Relaxed structures: NbCo3

Films of NbCo3 with (111) faces were cut to different thicknesses. Each has the bulk's composition, and bare surfaces. The in-plane lattice was held at the bulk's, and all atoms relaxed.

The (111) surface of NbCo3 (Pm-3m), 4.1 Å film, relaxed in PBEsol (GPAW):
8
Lattice="5.0779 0 0 -2.5389 4.3976 0 0 0 15.0685" pbc="T T F"
Nb 2.539 1.466 6.528
Co 0 1.489 6.581
Co -1.249 3.653 6.581
Co 1.249 3.653 6.581
Co 1.29 0.745 8.487
Co 3.788 0.745 8.487
Nb 0 2.932 8.54
Co 2.539 2.908 8.487
